Relaxed structures: Nb4N3

In Nb4N3, every Nb atom was replaced by Cr, Mo, Hf or W. Each began in the structure of Nb4N3, and the atoms and the lattice relaxed within its symmetry.

Hf4N3 (I4/mmm), relaxed in PBEsol (VASP):
{"group": "I4/mmm", "cell": {"a": 4.48, "c": 9.02}, "sites": [["Hf", "4c", 0, 0.5, 0], ["Hf", "4e", 0, 0, 0.239], ["N", "2a", 0, 0, 0], ["N", "4d", 0, 0.5, 0.25]]}

W4N3 (I4/mmm), held on the lattice of Nb4N3, relaxed in PBEsol (VASP):
{"group": "I4/mmm", "cell": {"a": 4.359, "c": 8.581}, "sites": [["N", "2a", 0, 0, 0], ["N", "4d", 0, 0.5, 0.25], ["W", "4c", 0, 0.5, 0], ["W", "4e", 0, 0, 0.2749]]}
